Relaxed structures from a DFT study of interstitial Mo in Nb2O5 (C2/c)

They can include metastable forms and reference structures, such as a clean host or a free molecule. Learned potentials proposed many of the starting structures, and made any amorphous part.

A periodic cell (MoNb48O120, charge +2), relaxed in r2SCAN:
169
Lattice="-12.7944 0 -0.0595 -3.5454 7.3394 -10.813 -3.5454 -7.3394 -10.813" pbc="T T T"
O -17.451 -0.368 -21.02
O -7.482 0.403 -20.266
O -10.299 -0.419 -19.599
O -12.785 0.283 -19.14
O -15.665 -0.25 -18.786
O -18.185 0.382 -18.285
O -11.775 -2.089 -18.243
Nb -9.969 -1.194 -17.556
Nb -6.397 -1.192 -17.563
O -8.184 -0.465 -17.575
Nb -16.349 1.288 -17.619
Nb -12.777 1.278 -17.614
O -14.57 2.007 -17.619
O -17.375 -2.075 -16.961
O -17.376 2.825 -16.959
O -10.983 0.364 -16.93
O -13.509 -0.26 -16.471
O -7.109 -2.731 -16.408
O -7.094 2.177 -16.405
O -16.347 0.297 -16.084
O -9.946 -2.163 -16.015
O -9.937 2.738 -16.048
O -12.471 -2.798 -15.564
O -12.462 2.1 -15.562
O -6.073 -0.361 -15.525
O -8.891 -4.442 -14.878
Nb -10.674 -3.697 -14.872
Nb -7.118 -3.714 -14.871
O -15.268 -1.971 -14.904
Nb -17.048 -1.236 -14.927
Nb -13.484 -1.231 -14.936
O -8.877 0.466 -14.874
Nb -10.662 1.203 -14.886
Nb -7.092 1.182 -14.872
O -15.261 2.899 -14.898
Nb -17.041 3.617 -14.887
Nb -13.483 3.65 -14.912
O -5.281 -2.807 -14.218
O -11.676 -0.349 -14.236
O -5.279 2.082 -14.195
O -11.668 4.538 -14.241
O -14.223 -4.567 -13.905
O -14.195 0.31 -13.769
O -7.801 -2.168 -13.711
O -7.796 2.726 -13.708
O -14.189 5.185 -13.747
O -17.024 -5.185 -13.36
O -17.046 -0.277 -13.379
O -17.049 4.612 -13.363
O -10.66 -2.718 -13.33
O -10.652 2.185 -13.35
O -13.151 -2.033 -12.91
O -13.164 2.836 -12.865
O -6.791 -4.548 -12.836
O -6.768 0.357 -12.818
O -6.774 5.258 -12.822
Nb -14.052 -3.641 -12.374
Nb -4.993 -3.589 -12.271
Nb -11.36 -6.095 -12.212
Nb -7.805 -6.078 -12.158
O -9.588 -5.343 -12.174
O -15.897 -2.91 -12.212
Nb -7.787 -1.181 -12.176
Nb -11.358 -1.14 -12.196
O -9.571 -0.449 -12.158
Nb -14.179 1.304 -12.242
Nb -4.963 1.271 -12.152
O -15.98 2 -12.214
Nb -7.786 3.71 -12.174
Nb -11.355 3.755 -12.208
O -9.571 4.454 -12.183
Nb -14.211 6.191 -12.212
Nb -4.981 6.159 -12.147
O -12.392 -4.493 -11.569
O -12.385 0.4 -11.559
O -12.395 5.271 -11.561
O -5.975 -2.097 -11.513
O -5.994 2.801 -11.498
O -14.881 -5.205 -11.186
O -14.894 -0.261 -11.072
O -14.926 4.616 -11.063
O -8.512 -2.727 -11.022
O -8.513 2.154 -11.023
O -8.53 7.056 -11
O -11.381 -7.032 -10.66
O -11.505 -2.14 -10.659
O -11.348 2.76 -10.657
O -4.919 0.259 -10.622
O -4.978 5.178 -10.611
O -4.952 -4.662 -10.546
Mo -16.02 -3.854 -10.316
O -13.884 2.095 -10.169
O -7.48 -5.262 -10.116
O -14.097 -2.874 -10.098
O -7.458 -0.372 -10.116
O -7.509 4.519 -10.125
O -10.321 -4.411 -9.484
Nb -12.099 -3.703 -9.489
Nb -8.514 -3.705 -9.484
O -3.842 -2.077 -9.457
Nb -5.698 -1.229 -9.457
Nb -14.827 -1.054 -9.452
O -10.291 0.458 -9.493
Nb -8.505 1.199 -9.476
Nb -12.038 1.261 -9.524
O -3.91 2.91 -9.454
Nb -14.92 3.639 -9.531
Nb -5.693 3.639 -9.45
O -10.359 5.354 -9.502
Nb -8.578 6.038 -9.484
Nb -12.158 6.101 -9.506
Nb -14.982 -6.172 -9.422
Nb -5.76 -6.246 -9.408
O -13.08 -0.344 -8.853
O -13.167 -5.218 -8.85
O -6.682 -2.809 -8.83
O -6.704 2.076 -8.807
O -13.127 4.535 -8.837
O -2.947 -4.533 -8.299
O -9.219 -2.158 -8.347
O -2.911 0.308 -8.289
O -9.228 2.73 -8.337
O -2.844 5.173 -8.287
O -12.105 -2.706 -7.964
O -12.075 2.181 -7.96
O -5.697 -5.197 -7.914
O -5.657 -0.279 -7.918
O -5.698 4.602 -7.904
O -14.607 2.803 -7.461
O -8.205 -4.514 -7.447
O -14.608 -2.051 -7.417
O -8.187 0.362 -7.436
Nb -6.406 -3.633 -6.774
O -4.613 -2.877 -6.752
Nb -12.781 -1.18 -6.754
Nb -9.22 -1.186 -6.802
O -10.998 -0.451 -6.788
Nb -6.418 1.282 -6.757
Nb -12.809 3.725 -6.791
Nb -9.242 3.708 -6.786
O -11.021 4.439 -6.785
Nb -2.831 -3.549 -6.65
Nb -2.843 1.309 -6.71
O -4.616 2.006 -6.745
O -13.82 0.364 -6.151
O -7.416 -2.084 -6.122
O -7.425 2.816 -6.112
O -9.935 2.131 -5.671
O -9.944 -2.723 -5.646
O -3.547 -0.272 -5.585
O -12.807 2.728 -5.262
O -12.776 -2.164 -5.229
O -6.39 0.283 -5.232
O -8.902 -0.38 -4.76
O -2.52 -2.801 -4.693
O -2.526 2.082 -4.713
O -5.318 -1.998 -4.064
Nb -7.095 -1.269 -4.085
O -11.725 0.44 -4.112
Nb -9.928 1.147 -4.136
Nb -13.497 1.18 -4.098
Nb -3.548 -1.232 -4.035
O -1.74 -0.349 -3.383
O -8.153 2.091 -3.435
O -4.277 0.278 -2.888
O -7.109 -0.277 -2.543
O -9.644 0.394 -2.071
O -12.454 -0.442 -1.414
O -2.457 0.365 -0.672

A periodic cell (MoNb20O50, charge +3, atomic moments summing to 2.8 μB), relaxed in r2SCAN:
71
Lattice="6.3972 -7.3394 0.0298 -7.8231 -2.4465 5.3619 -4.9713 -7.3394 -5.4214" pbc="T T T"
Nb -0.773 -13.574 -4.256
Nb -3.595 -11.033 -4.101
O -5.384 -6.832 -4.101
Nb -3.594 -6.068 -4.052
O -1.764 -15.02 -3.457
O -1.826 -10.067 -3.479
O -4.314 -9.464 -2.934
O 2.109 -11.939 -2.841
O -0.757 -12.45 -2.603
O -7.053 -10.043 -2.565
O -0.741 -7.57 -2.481
O -3.299 -11.795 -2.059
O 3.145 -9.32 -2.045
O -3.271 -6.916 -2.039
Mo -1.57 -10.779 -1.577
Nb -7.924 -8.691 -1.469
Nb -4.244 -13.361 -1.408
O -6.009 -12.613 -1.357
O 0.334 -10.283 -1.372
Nb -4.239 -8.526 -1.388
O -6.122 -7.656 -1.427
O 0.277 -5.263 -1.408
Nb 2.123 -10.805 -1.347
Nb -1.52 -6.054 -1.336
Nb 1.974 -6.08 -1.323
Nb -6.676 -5.789 -0.865
O -2.219 -14.187 -0.788
O -8.873 -11.81 -0.746
O -2.538 -9.3 -0.695
O 3.906 -6.894 -0.716
O -2.495 -4.467 -0.691
O -4.848 -14.881 -0.208
O -5.079 -9.985 -0.246
O 1.356 -7.612 -0.241
O -4.979 -5.221 -0.212
O 1.347 -2.691 -0.218
O -1.419 -11.876 0.14
O -7.816 -14.333 0.191
O -7.857 -9.433 0.176
O -1.475 -6.988 0.22
O -1.489 -2.077 0.162
O -10.38 -10.083 0.647
O -3.926 -12.519 0.673
O -4.02 -7.645 0.698
O 2.393 -5.222 0.658
O -4.005 -2.779 0.67
O -6.747 -6.657 1.119
Nb -2.148 -3.659 1.248
O -6.793 -11.719 1.305
Nb -8.581 -10.963 1.324
Nb -5.044 -10.944 1.305
O -0.41 -9.3 1.348
Nb 1.346 -8.578 1.338
O -0.408 -4.424 1.294
Nb -2.179 -8.546 1.357
Nb -8.695 -6.057 1.382
Nb -4.87 -6.191 1.624
O -3.204 -10.092 1.982
O -9.569 -7.638 1.974
O -3.189 -5.183 2.009
O -5.742 -9.412 2.437
O 0.706 -7.021 2.484
O -5.723 -4.522 2.484
O -2.212 -7.536 2.889
O -8.504 -5.119 2.915
O -4.731 -6.924 3.427
O -4.707 -2.022 3.358
Nb -2.853 -10.9 3.989
O -1.103 -10.132 4.05
Nb -2.8 -5.989 4.106
Nb -5.754 -3.619 4.07

A periodic cell (MoNb48O120, charge +5, atomic moments summing to 0.9 μB), relaxed in r2SCAN:
169
Lattice="-12.7944 0 -0.0595 -3.5454 7.3394 -10.813 -3.5454 -7.3394 -10.813" pbc="T T T"
O -17.461 -0.373 -20.951
O -7.486 0.433 -20.252
O -10.28 -0.376 -19.632
O -12.802 0.281 -19.157
O -15.632 -0.281 -18.687
O -11.758 -2.107 -18.265
O -18.173 0.36 -18.255
Nb -9.939 -1.26 -17.634
O -8.186 -0.453 -17.573
Nb -16.388 1.271 -17.557
Nb -12.843 1.292 -17.644
O -14.603 2.022 -17.611
Nb -6.414 -1.183 -17.538
O -10.978 0.358 -16.955
O -17.377 -2.066 -16.934
O -17.402 2.819 -16.934
O -13.512 -0.274 -16.478
O -7.091 -2.747 -16.42
O -7.119 2.184 -16.381
O -9.954 -2.173 -16.063
O -16.372 0.303 -16.016
O -9.963 2.733 -16.02
O -12.469 -2.821 -15.578
O -12.492 2.075 -15.565
O -6.1 -0.36 -15.511
Nb -10.697 1.046 -15.105
Nb -13.515 -1.277 -14.966
O -8.871 -4.464 -14.916
Nb -10.645 -3.777 -14.946
Nb -7.059 -3.765 -14.905
O -15.299 -1.991 -14.928
Nb -17.078 -1.265 -14.893
Nb -7.092 1.202 -14.858
O -15.31 2.883 -14.898
Nb -17.107 3.641 -14.883
Nb -13.548 3.581 -14.899
O -8.918 0.469 -14.849
O -11.679 -0.405 -14.286
O -11.659 4.504 -14.258
O -5.313 -2.816 -14.201
O -5.318 2.073 -14.165
O -14.227 -4.636 -13.753
O -7.831 -2.175 -13.761
O -14.163 0.258 -13.736
O -14.173 5.155 -13.703
O -7.827 2.701 -13.639
O -17.047 -5.189 -13.376
O -10.574 -2.787 -13.365
O -17.084 -0.301 -13.335
O -10.608 2.095 -13.337
O -17.074 4.612 -13.347
O -13.235 -2.136 -12.862
O -13.148 2.812 -12.877
O -6.798 -4.524 -12.835
O -6.825 0.335 -12.783
O -6.794 5.287 -12.846
Nb -11.467 3.977 -12.351
Nb -11.519 -1.493 -12.255
Nb -11.385 -6.091 -12.167
Nb -7.826 -6.081 -12.189
O -9.604 -5.357 -12.193
Nb -14.284 -3.763 -12.162
Nb -4.975 -3.692 -12.177
O -16.006 -2.905 -12.204
Nb -7.711 -1.315 -12.202
O -9.627 -0.49 -12.198
Nb -14.196 1.259 -12.219
O -15.97 1.937 -12.211
Nb -7.739 3.787 -12.167
O -9.611 4.377 -12.165
Nb -14.254 6.208 -12.21
Nb -4.986 6.2 -12.167
Nb -4.991 1.229 -12.148
Nb -10.14 1.302 -11.672
O -12.11 0.368 -11.615
O -12.409 -4.546 -11.533
O -6.016 -2.084 -11.484
O -6.022 2.797 -11.499
O -12.399 5.336 -11.494
O -14.961 -5.227 -11.032
O -8.564 -2.693 -10.999
O -14.736 -0.292 -11.043
O -8.539 2.091 -11.011
O -14.897 4.624 -11.048
O -8.53 7.036 -11.041
O -11.321 2.693 -10.827
O -11.381 -7.037 -10.607
O -4.981 -4.621 -10.618
O -11.383 -2.214 -10.614
O -5.02 0.259 -10.599
O -4.99 5.179 -10.634
O -13.818 2.089 -10.171
O -7.51 -5.247 -10.14
O -13.888 -2.851 -10.143
O -7.512 4.493 -10.135
O -7.561 -0.277 -10.029
O -10.27 0.613 -9.661
Nb -14.96 -6.207 -9.452
O -10.3 -4.455 -9.469
Nb -8.53 -3.719 -9.471
Nb -14.869 -1.302 -9.507
O -3.879 2.901 -9.48
Nb -5.646 3.64 -9.511
Nb -14.899 3.685 -9.493
O -10.321 5.349 -9.48
Nb -8.538 6.07 -9.495
Nb -5.729 -6.154 -9.447
Nb -12.107 -3.779 -9.444
O -3.869 -2.008 -9.449
Nb -5.628 -1.297 -9.419
Nb -12.187 1.217 -9.401
Nb -12.087 6.123 -9.424
Mo -8.364 1.121 -9.205
O -13.136 -5.291 -8.816
O -6.714 -2.791 -8.818
O -13.062 -0.374 -8.818
O -6.679 2.066 -8.78
O -13.091 4.534 -8.828
O -9.201 2.689 -8.358
O -2.855 -4.619 -8.278
O -9.236 -2.155 -8.318
O -2.796 0.286 -8.343
O -2.833 5.172 -8.283
O -5.714 -5.174 -7.914
O -12.089 -2.764 -7.926
O -5.667 -0.28 -7.899
O -12.014 2.178 -7.906
O -5.657 4.587 -7.937
O -14.593 -2.075 -7.475
O -14.548 2.8 -7.481
O -8.225 -4.522 -7.439
O -8.184 0.368 -7.407
Nb -2.843 -3.619 -6.756
O -4.63 -2.897 -6.761
Nb -12.776 -1.231 -6.764
O -11.009 -0.445 -6.821
Nb -2.763 1.237 -6.792
O -4.549 2.018 -6.759
Nb -9.246 3.705 -6.797
Nb -12.814 3.754 -6.757
O -11.002 4.444 -6.798
Nb -6.409 -3.63 -6.749
Nb -9.263 -1.244 -6.747
Nb -6.296 1.292 -6.748
O -7.423 -2.074 -6.108
O -13.805 0.345 -6.148
O -7.4 2.798 -6.133
O -3.552 -0.285 -5.651
O -9.925 2.155 -5.651
O -9.977 -2.734 -5.615
O -12.789 2.728 -5.251
O -12.774 -2.174 -5.213
O -6.343 0.312 -5.192
O -2.523 -2.797 -4.701
O -8.907 -0.366 -4.743
O -2.5 2.06 -4.726
O -5.324 -1.995 -4.061
Nb -7.072 -1.202 -4.115
Nb -3.55 -1.227 -4.098
O -11.712 0.429 -4.101
Nb -13.484 1.161 -4.113
Nb -9.932 1.176 -4.11
O -1.74 -0.366 -3.395
O -8.137 2.074 -3.429
O -4.264 0.296 -2.928
O -7.132 -0.324 -2.514
O -9.64 0.364 -2.04
O -12.468 -0.397 -1.411
O -2.471 0.368 -0.698

A periodic cell (MoNb20O50, charge +6), relaxed in r2SCAN:
71
Lattice="6.3972 -7.3394 0.0298 -7.8231 -2.4465 5.3619 -4.9713 -7.3394 -5.4214" pbc="T T T"
Nb -0.725 -13.441 -3.959
O -5.342 -6.88 -4.048
Nb -3.633 -6.083 -3.959
Nb -3.473 -11.217 -3.721
O -1.737 -15.026 -3.413
O -1.729 -10.139 -3.34
O -4.251 -9.466 -2.984
O 2.131 -11.896 -2.903
O -7.066 -10.092 -2.577
O -0.615 -7.57 -2.504
O -0.723 -12.482 -2.415
O 3.254 -9.414 -2.007
O -3.202 -6.96 -2.021
O -3.269 -11.903 -1.932
Nb -7.651 -8.604 -1.461
Nb -4.407 -13.536 -1.363
O -6.12 -12.693 -1.38
Nb -4.218 -8.601 -1.387
Nb -1.489 -6.163 -1.358
O 0.431 -5.241 -1.369
Nb 2.195 -10.898 -1.335
O 0.419 -10.167 -1.282
O -5.97 -7.751 -1.302
Nb 2.228 -6.32 -1.297
Nb -1.319 -10.935 -1.246
O -2.396 -14.34 -0.767
O -8.941 -11.861 -0.686
O -2.429 -9.406 -0.672
O -2.434 -4.539 -0.697
O 3.986 -6.941 -0.65
O -4.947 -15.066 -0.259
O -4.953 -10.118 -0.278
O 1.3 -7.642 -0.251
O -4.986 -5.162 -0.292
O 1.298 -2.832 -0.219
O -7.852 -9.537 0.099
O -7.867 -14.377 0.187
O -1.429 -7.045 0.218
O -1.428 -2.171 0.154
O -1.396 -11.901 0.298
O -3.946 -7.716 0.641
O -3.935 -12.653 0.662
O -10.373 -10.156 0.726
O 2.433 -5.264 0.742
O -3.935 -2.794 0.662
Nb -8.627 -6.304 0.977
Nb -4.834 -6.145 1.198
O -6.707 -11.784 1.35
Nb -4.925 -11.059 1.285
Nb 1.439 -8.606 1.337
O -0.306 -4.423 1.329
Nb -2.097 -3.738 1.277
Nb -8.475 -11.076 1.36
O -0.343 -9.308 1.424
Nb -2.129 -8.627 1.373
O -6.76 -6.72 1.531
O -3.104 -10.219 1.997
O -9.524 -7.677 1.962
O -3.243 -5.236 1.988
O -5.612 -9.494 2.415
O 0.674 -7.03 2.461
O -5.769 -4.65 2.681
O -2.345 -7.618 2.901
O -8.419 -5.335 2.959
O -4.639 -1.998 3.311
O -4.964 -6.906 3.453
Mo -6.816 -5.935 3.535
Nb -2.846 -10.921 4.045
O -1.017 -10.298 4.047
Nb -2.918 -6.076 4.07
Nb -5.551 -3.302 4.264

A periodic cell (MoNb20O50, charge +6), relaxed in HSE06:
71
Lattice="6.3972 -7.3394 0.0298 -7.8231 -2.4465 5.3619 -4.9713 -7.3394 -5.4214" pbc="T T T"
Nb -0.579 -13.382 -4.082
O -5.249 -6.789 -4.082
Nb -3.474 -6.154 -4.085
Nb -3.697 -10.957 -3.987
O -1.686 -14.993 -3.446
O -1.735 -10.187 -3.344
O 2.369 -11.98 -2.83
O -4.254 -9.497 -2.817
O -0.641 -7.551 -2.748
O -0.708 -12.514 -2.558
O -7.154 -10.088 -2.551
O -3.23 -11.911 -2.027
O 3.094 -9.385 -2.017
O -3.153 -7.019 -2.01
Nb -7.892 -8.361 -1.733
Nb -4.219 -13.47 -1.451
O 0.363 -5.57 -1.545
O -6.022 -12.805 -1.406
Nb -1.446 -10.968 -1.36
Nb 2.143 -10.955 -1.363
O 0.349 -10.372 -1.414
O -6.082 -7.898 -1.388
Nb -4.286 -8.511 -1.303
Nb -1.583 -6.093 -1.237
Nb 2.234 -5.938 -1.008
O -2.42 -14.331 -0.765
O -8.804 -11.881 -0.778
O -2.452 -9.472 -0.688
O 3.91 -6.948 -0.669
O -2.459 -4.547 -0.658
O -4.873 -14.963 -0.167
O 1.42 -7.65 -0.196
O -4.948 -5.177 -0.162
O -4.94 -10.055 -0.138
O 1.481 -2.668 -0.061
O -7.871 -14.341 0.123
O -1.347 -11.958 0.173
O -7.703 -9.362 0.195
O -1.452 -7.072 0.203
O -1.503 -2.132 0.159
O -3.973 -12.596 0.644
O -10.247 -10.139 0.6
O -3.978 -2.802 0.639
O -3.967 -7.673 0.655
O 2.381 -5.211 0.719
Nb -8.67 -11.356 1.057
Nb -8.63 -5.91 1.247
O -6.811 -11.643 1.294
Nb -4.969 -11.091 1.313
O -0.428 -9.309 1.293
Nb -2.215 -8.664 1.32
Nb 1.323 -8.64 1.278
Nb -4.885 -6.071 1.349
O -0.425 -4.357 1.284
Nb -2.207 -3.634 1.335
O -6.833 -6.958 1.367
Mo -7.401 -8.727 1.808
O -9.244 -7.738 1.892
O -3.267 -10.123 2.005
O -3.198 -5.258 2.007
O -5.815 -9.344 2.39
O 0.754 -7.109 2.49
O -5.734 -4.677 2.546
O -2.18 -7.658 2.835
O -8.635 -5.144 2.827
O -4.663 -2.116 3.328
O -4.701 -7.036 3.386
Nb -2.767 -6.163 3.923
Nb -2.916 -10.966 4.05
O -1.116 -10.333 4.017
Nb -5.737 -3.607 3.987

A periodic cell (MoNb20O50, charge +5, net moment 1 μB), relaxed in HSE06:
71
Lattice="6.3972 -7.3394 0.0298 -7.8231 -2.4465 5.3619 -4.9713 -7.3394 -5.4214" pbc="T T T"
Nb -0.72 -13.617 -4.194
O -5.331 -6.795 -4.056
Nb -3.552 -11.153 -4.029
Nb -3.509 -6.16 -4.036
O -1.702 -15.053 -3.412
O -1.704 -10.171 -3.364
O -4.217 -9.537 -2.835
O 2.191 -11.993 -2.749
O -7.042 -10.076 -2.576
O -0.663 -12.612 -2.458
O -0.776 -7.664 -2.49
O -3.192 -11.864 -2.03
O 3.184 -9.44 -2.005
O -3.264 -7.03 -1.965
Nb -1.496 -10.716 -1.485
Nb -7.974 -8.796 -1.439
Nb -4.232 -8.586 -1.376
O -6.083 -7.8 -1.352
Nb -4.207 -13.407 -1.344
O -5.965 -12.771 -1.312
Nb 2.228 -10.92 -1.326
O 0.336 -10.377 -1.328
Nb -1.477 -6.14 -1.282
Nb 2.073 -6.105 -1.292
O 0.321 -5.459 -1.344
Nb -6.61 -5.995 -0.795
O -2.16 -14.319 -0.717
O -8.823 -11.9 -0.671
O -2.46 -9.361 -0.622
O 3.975 -6.994 -0.613
O -2.494 -4.579 -0.643
O -5.012 -5.245 -0.157
O -4.772 -14.931 -0.103
O -4.927 -9.993 -0.119
O 1.447 -7.636 -0.133
O 1.462 -2.767 -0.081
O -1.397 -11.983 -0.004
O -1.469 -2.201 0.135
O -7.828 -14.392 0.204
O -7.828 -9.517 0.174
O -1.502 -7.073 0.229
O -3.864 -12.556 0.709
O -10.335 -10.135 0.698
O 2.452 -5.274 0.724
O -3.961 -2.813 0.702
O -4.017 -7.587 0.836
O -6.74 -6.655 1.169
Nb -8.515 -11.007 1.332
O -0.368 -4.397 1.344
Nb -2.144 -3.721 1.315
O -6.72 -11.656 1.353
Nb -4.952 -10.989 1.375
O -0.338 -9.256 1.42
Nb 1.448 -8.603 1.364
Nb -8.687 -6.156 1.422
Nb -2.081 -8.594 1.474
Mo -4.813 -6.214 1.63
O -3.137 -10.108 2.052
O -9.55 -7.698 2.058
O -3.155 -5.227 2.071
O -5.638 -9.505 2.567
O 0.811 -7.091 2.626
O -5.654 -4.657 2.585
O -2.147 -7.592 2.938
O -8.512 -5.167 2.865
O -4.657 -6.992 3.441
O -4.673 -2.151 3.413
Nb -2.818 -10.981 4.053
O -1.053 -10.328 4.115
Nb -5.713 -3.76 4.13
Nb -2.794 -6.07 4.15

A periodic cell (MoNb20O50, charge +4), relaxed in HSE06:
71
Lattice="6.3972 -7.3394 0.0298 -7.8231 -2.4465 5.3619 -4.9713 -7.3394 -5.4214" pbc="T T T"
Nb -0.678 -13.364 -4.097
Nb -3.63 -11.045 -4.059
O -5.335 -6.785 -4.095
Nb -3.551 -6.167 -4.084
O -1.708 -14.995 -3.416
O -1.752 -10.185 -3.363
O 2.276 -11.973 -2.831
O -4.245 -9.537 -2.839
O -0.711 -7.6 -2.712
O -0.737 -12.511 -2.559
O -7.141 -10.063 -2.55
O -3.234 -11.907 -2.03
O 3.106 -9.387 -2.021
O -3.225 -7.025 -1.998
Nb -7.883 -8.362 -1.687
O 0.303 -5.532 -1.605
Nb -4.245 -13.433 -1.386
O -6.029 -12.768 -1.394
Nb 2.122 -10.938 -1.371
O 0.339 -10.344 -1.418
O -6.093 -7.901 -1.384
Nb -1.471 -10.964 -1.343
Nb -4.288 -8.581 -1.335
Nb -1.624 -6.126 -1.261
Nb 2.27 -6.056 -1.231
O -2.413 -14.313 -0.719
O -8.805 -11.837 -0.732
O -2.459 -9.445 -0.688
O 3.916 -6.971 -0.721
O -2.46 -4.554 -0.674
O -4.917 -14.951 -0.156
O 1.407 -7.597 -0.151
O -4.933 -5.137 -0.189
O -4.947 -10.033 -0.134
O 1.478 -2.693 -0.094
O -7.855 -14.335 0.126
O -1.484 -2.125 0.148
O -1.405 -11.921 0.165
O -7.772 -9.314 0.24
O -1.436 -7.064 0.201
O -10.312 -10.132 0.618
O -3.967 -12.554 0.657
O -3.935 -7.648 0.661
O 2.4 -5.231 0.663
O -3.973 -2.765 0.651
Nb -8.656 -11.259 1.207
O -6.792 -11.65 1.273
Nb -4.98 -11.077 1.336
O -0.415 -9.267 1.314
Nb 1.335 -8.602 1.312
O -6.664 -6.79 1.335
Nb -8.548 -6.032 1.259
Nb -4.826 -6.045 1.32
O -0.412 -4.346 1.272
Nb -2.184 -3.607 1.325
Nb -2.215 -8.622 1.357
Mo -7.577 -8.475 1.792
O -9.454 -7.752 1.922
O -3.23 -10.115 2.022
O -3.145 -5.207 2.022
O -5.803 -9.321 2.422
O -5.654 -4.62 2.546
O 0.756 -7.097 2.56
O -2.191 -7.608 2.842
O -8.603 -5.195 2.834
O -4.668 -6.984 3.413
O -4.644 -2.094 3.363
Nb -2.859 -11 4.004
O -1.091 -10.332 4.015
Nb -2.816 -6.079 3.983
Nb -5.687 -3.612 4.014

A periodic cell (MoNb20O50, charge +3, net moment 3 μB), relaxed in HSE06:
71
Lattice="6.3972 -7.3394 0.0298 -7.8231 -2.4465 5.3619 -4.9713 -7.3394 -5.4214" pbc="T T T"
Nb -3.612 -11.023 -4.055
O -5.313 -6.769 -4.086
Nb -3.53 -6.138 -4.096
Nb -0.703 -13.459 -4.046
O -1.732 -15.007 -3.395
O -1.747 -10.15 -3.397
O 2.288 -11.957 -2.835
O -4.24 -9.518 -2.841
O -0.735 -12.489 -2.57
O -7.147 -10.048 -2.588
O -0.738 -7.633 -2.644
O -3.233 -11.884 -2.037
O 3.132 -9.405 -2.016
O -3.223 -6.997 -2.013
Nb -7.872 -8.457 -1.503
O 0.34 -5.514 -1.461
Nb -4.246 -13.42 -1.413
O -6.041 -12.773 -1.389
Nb -1.455 -10.928 -1.394
Nb 2.137 -10.938 -1.364
O 0.349 -10.326 -1.417
O -6.071 -7.88 -1.396
Nb -4.283 -8.544 -1.345
Nb -1.601 -6.119 -1.274
Nb 2.236 -6.019 -1.195
O -2.434 -14.299 -0.744
O -8.847 -11.883 -0.741
O -2.449 -9.427 -0.706
O 3.927 -6.978 -0.682
O -2.453 -4.548 -0.685
O -4.917 -14.933 -0.174
O -4.937 -5.136 -0.192
O -4.951 -10.026 -0.144
O 1.435 -7.614 -0.144
O 1.452 -2.702 -0.11
O -7.872 -14.39 0.101
O -1.411 -11.888 0.135
O -7.839 -9.448 0.11
O -1.478 -2.152 0.133
O -1.454 -7.048 0.2
O -10.338 -10.126 0.619
O -3.965 -2.779 0.642
O -3.963 -12.54 0.654
O -3.955 -7.653 0.656
O 2.415 -5.234 0.681
Nb -8.626 -11.185 1.173
Nb -8.596 -5.952 1.221
O -6.788 -11.665 1.276
Nb -4.992 -11.029 1.341
O -0.39 -9.241 1.33
Nb 1.395 -8.597 1.334
O -6.735 -6.764 1.276
Nb -4.887 -6.072 1.308
O -0.396 -4.343 1.303
Nb -2.187 -3.651 1.33
Nb -2.187 -8.624 1.351
Mo -7.483 -8.555 1.913
O -9.401 -7.709 1.883
O -3.206 -10.116 2.005
O -3.173 -5.22 1.999
O -5.724 -9.448 2.492
O 0.734 -7.07 2.536
O -5.677 -4.627 2.532
O -2.197 -7.614 2.831
O -8.597 -5.148 2.793
O -4.688 -7 3.385
O -4.671 -2.107 3.353
Nb -2.882 -10.97 4.032
O -1.096 -10.332 4.023
Nb -2.83 -6.104 4.007
Nb -5.699 -3.619 4.001

A periodic cell (MoNb20O50, charge +2), relaxed in HSE06:
71
Lattice="6.3972 -7.3394 0.0298 -7.8231 -2.4465 5.3619 -4.9713 -7.3394 -5.4214" pbc="T T T"
Nb -0.746 -13.476 -4.067
Nb -3.591 -11.061 -4.071
O -5.343 -6.778 -4.095
Nb -3.557 -6.158 -4.096
O -1.74 -15.011 -3.383
O -1.74 -10.138 -3.394
O -4.236 -9.534 -2.862
O 2.23 -11.958 -2.838
O -0.652 -7.613 -2.656
O -0.747 -12.495 -2.592
O -7.152 -10.054 -2.571
O -3.236 -11.892 -2.049
O 3.124 -9.401 -2.029
O -3.261 -7.022 -2.027
Nb -4.242 -13.418 -1.375
O -6.029 -12.779 -1.395
Nb -1.462 -10.979 -1.36
Nb 2.119 -10.924 -1.38
O 0.337 -10.321 -1.412
Nb -4.299 -8.577 -1.361
Nb -7.885 -8.502 -1.439
O -6.078 -7.902 -1.409
O 0.271 -5.424 -1.359
Nb -1.657 -6.084 -1.322
Nb 2.175 -6.016 -1.316
O -2.429 -14.322 -0.725
O -8.805 -11.848 -0.733
O -2.453 -9.451 -0.703
O 3.935 -6.981 -0.719
O -2.486 -4.522 -0.679
O -4.932 -14.953 -0.177
O -4.949 -10.065 -0.19
O 1.433 -7.585 -0.158
O -4.94 -5.136 -0.205
O 1.481 -2.707 -0.119
O -7.857 -14.39 0.091
O -1.401 -11.936 0.133
O -1.477 -7.075 0.127
O -1.481 -2.131 0.126
O -7.792 -9.33 0.251
O -10.33 -10.13 0.629
O -3.953 -7.656 0.638
O -3.971 -2.756 0.648
O -3.967 -12.563 0.655
O 2.43 -5.226 0.681
O -6.787 -11.689 1.245
Nb -8.62 -11.189 1.198
Nb -4.989 -11.053 1.31
O -0.37 -9.223 1.333
Nb -2.17 -8.624 1.32
Nb 1.413 -8.556 1.327
O -6.66 -6.803 1.314
Nb -8.565 -6.059 1.282
Nb -4.817 -6.058 1.295
O -0.394 -4.331 1.298
Nb -2.172 -3.609 1.312
O -3.179 -10.125 1.98
O -9.524 -7.74 1.956
O -3.147 -5.2 1.981
Mo -7.507 -8.401 2.072
O -5.703 -9.454 2.402
O -5.66 -4.624 2.529
O 0.743 -7.07 2.564
O -2.194 -7.598 2.798
O -8.586 -5.172 2.819
O -4.668 -6.97 3.389
O -4.655 -2.112 3.387
Nb -2.887 -10.95 4.004
O -1.086 -10.329 4.02
Nb -2.83 -6.111 4.009
Nb -5.7 -3.633 4.007
